Relaxed structures: CaO

Biaxial strain was applied to CaO in the (111) plane. Positive strain is tensile. The atoms and the rest of the lattice relaxed, so that the only stress is the imposed one.

CaO (Fm-3m), relaxed in N12 (VASP):
{"group": "Fm-3m", "cell": {"a": 4.756}, "sites": [["Ca", "4b", 0, 0, 0.5], ["O", "4a", 0, 0, 0]]}

CaO (Fm-3m), -1.6% biaxial strain in the (111) plane, relaxed in r2SCAN (our DFT code):
{"group": "R-3m", "cell": {"a": 3.336, "c": 8.381}, "sites": [["Ca", "3a", 0, 0, 0], ["O", "3b", 0, 0, 0.5]]}

CaO (Fm-3m), -1.6% biaxial strain in the (111) plane, relaxed in PBEsol (our DFT code):
{"group": "R-3m", "cell": {"a": 3.317, "c": 8.334}, "sites": [["Ca", "3b", 0, 0, 0.5], ["O", "3a", 0, 0, 0]]}

CaO (Fm-3m), -1.6% biaxial strain in the (111) plane, relaxed in N12 (VASP):
{"group": "R-3m", "cell": {"a": 3.309, "c": 8.313}, "sites": [["Ca", "3a", 0, 0, 0], ["O", "3b", 0, 0, 0.5]]}

CaO (Fm-3m), -1.6% biaxial strain in the (111) plane, relaxed in LDA (Quantum ESPRESSO):
{"group": "R-3m", "cell": {"a": 3.278, "c": 8.243}, "sites": [["Ca", "3a", 0, 0, 0], ["O", "3b", 0, 0, 0.5]]}

CaO (Fm-3m), -1.6% biaxial strain in the (111) plane, relaxed in r2SCAN+D3(BJ)-ATM (our DFT code):
{"group": "R-3m", "cell": {"a": 3.325, "c": 8.356}, "sites": [["Ca", "3b", 0, 0, 0.5], ["O", "3a", 0, 0, 0]]}

CaO (Fm-3m), -0.8% biaxial strain in the (111) plane, relaxed in r2SCAN (our DFT code):
{"group": "R-3m", "cell": {"a": 3.363, "c": 8.343}, "sites": [["Ca", "3b", 0, 0, 0.5], ["O", "3a", 0, 0, 0]]}

CaO (Fm-3m), -0.8% biaxial strain in the (111) plane, relaxed in PBEsol (our DFT code):
{"group": "R-3m", "cell": {"a": 3.344, "c": 8.295}, "sites": [["Ca", "3a", 0, 0, 0], ["O", "3b", 0, 0, 0.5]]}

CaO (Fm-3m), -0.8% biaxial strain in the (111) plane, relaxed in N12 (VASP):
{"group": "R-3m", "cell": {"a": 3.336, "c": 8.275}, "sites": [["Ca", "3b", 0, 0, 0.5], ["O", "3a", 0, 0, 0]]}

CaO (Fm-3m), -0.8% biaxial strain in the (111) plane, relaxed in LDA (Quantum ESPRESSO):
{"group": "R-3m", "cell": {"a": 3.304, "c": 8.201}, "sites": [["Ca", "3b", 0, 0, 0.5], ["O", "3a", 0, 0, 0]]}

CaO (Fm-3m), -0.8% biaxial strain in the (111) plane, relaxed in r2SCAN+D3(BJ)-ATM (our DFT code):
{"group": "R-3m", "cell": {"a": 3.352, "c": 8.317}, "sites": [["Ca", "3b", 0, 0, 0.5], ["O", "3a", 0, 0, 0]]}

CaO (Fm-3m), +0.8% biaxial strain in the (111) plane, relaxed in r2SCAN (our DFT code):
{"group": "R-3m", "cell": {"a": 3.417, "c": 8.267}, "sites": [["Ca", "3b", 0, 0, 0.5], ["O", "3a", 0, 0, 0]]}

CaO (Fm-3m), +0.8% biaxial strain in the (111) plane, relaxed in PBEsol (our DFT code):
{"group": "R-3m", "cell": {"a": 3.398, "c": 8.218}, "sites": [["Ca", "3b", 0, 0, 0.5], ["O", "3a", 0, 0, 0]]}

CaO (Fm-3m), +0.8% biaxial strain in the (111) plane, relaxed in N12 (VASP):
{"group": "R-3m", "cell": {"a": 3.39, "c": 8.2}, "sites": [["Ca", "3b", 0, 0, 0.5], ["O", "3a", 0, 0, 0]]}

CaO (Fm-3m), +0.8% biaxial strain in the (111) plane, relaxed in LDA (Quantum ESPRESSO):
{"group": "R-3m", "cell": {"a": 3.358, "c": 8.117}, "sites": [["Ca", "3b", 0, 0, 0.5], ["O", "3a", 0, 0, 0]]}

CaO (Fm-3m), +0.8% biaxial strain in the (111) plane, relaxed in r2SCAN+D3(BJ)-ATM (our DFT code):
{"group": "R-3m", "cell": {"a": 3.406, "c": 8.238}, "sites": [["Ca", "3b", 0, 0, 0.5], ["O", "3a", 0, 0, 0]]}

CaO (Fm-3m), +1.6% biaxial strain in the (111) plane, relaxed in r2SCAN (our DFT code):
{"group": "R-3m", "cell": {"a": 3.445, "c": 8.229}, "sites": [["Ca", "3b", 0, 0, 0.5], ["O", "3a", 0, 0, 0]]}

CaO (Fm-3m), +1.6% biaxial strain in the (111) plane, relaxed in PBEsol (our DFT code):
{"group": "R-3m", "cell": {"a": 3.425, "c": 8.179}, "sites": [["Ca", "3b", 0, 0, 0.5], ["O", "3a", 0, 0, 0]]}

CaO (Fm-3m), +1.6% biaxial strain in the (111) plane, relaxed in N12 (VASP):
{"group": "R-3m", "cell": {"a": 3.417, "c": 8.162}, "sites": [["Ca", "3b", 0, 0, 0.5], ["O", "3a", 0, 0, 0]]}

CaO (Fm-3m), +1.6% biaxial strain in the (111) plane, relaxed in LDA (Quantum ESPRESSO):
{"group": "R-3m", "cell": {"a": 3.384, "c": 8.074}, "sites": [["Ca", "3b", 0, 0, 0.5], ["O", "3a", 0, 0, 0]]}

CaO (Fm-3m), +1.6% biaxial strain in the (111) plane, relaxed in r2SCAN+D3(BJ)-ATM (our DFT code):
{"group": "R-3m", "cell": {"a": 3.433, "c": 8.199}, "sites": [["Ca", "3b", 0, 0, 0.5], ["O", "3a", 0, 0, 0]]}

CaO (Fm-3m), +1.6% biaxial strain in the (111) plane, other dimensions held, relaxed in r2SCAN (our DFT code):
{"group": "R-3m", "cell": {"a": 3.445, "c": 8.305}, "sites": [["Ca", "3b", 0, 0, 0.5], ["O", "3a", 0, 0, 0]]}

CaO (Fm-3m), +1.6% biaxial strain in the (111) plane, other dimensions held, relaxed in PBEsol (our DFT code):
{"group": "R-3m", "cell": {"a": 3.425, "c": 8.257}, "sites": [["Ca", "3b", 0, 0, 0.5], ["O", "3a", 0, 0, 0]]}

CaO (Fm-3m), +1.6% biaxial strain in the (111) plane, other dimensions held, relaxed in N12 (VASP):
{"group": "R-3m", "cell": {"a": 3.417, "c": 8.237}, "sites": [["Ca", "3b", 0, 0, 0.5], ["O", "3a", 0, 0, 0]]}

CaO (Fm-3m), +1.6% biaxial strain in the (111) plane, other dimensions held, relaxed in LDA (Quantum ESPRESSO):
{"group": "R-3m", "cell": {"a": 3.384, "c": 8.159}, "sites": [["Ca", "3b", 0, 0, 0.5], ["O", "3a", 0, 0, 0]]}

CaO (Fm-3m), +1.6% biaxial strain in the (111) plane, other dimensions held, relaxed in r2SCAN+D3(BJ)-ATM (our DFT code):
{"group": "R-3m", "cell": {"a": 3.433, "c": 8.278}, "sites": [["Ca", "3b", 0, 0, 0.5], ["O", "3a", 0, 0, 0]]}
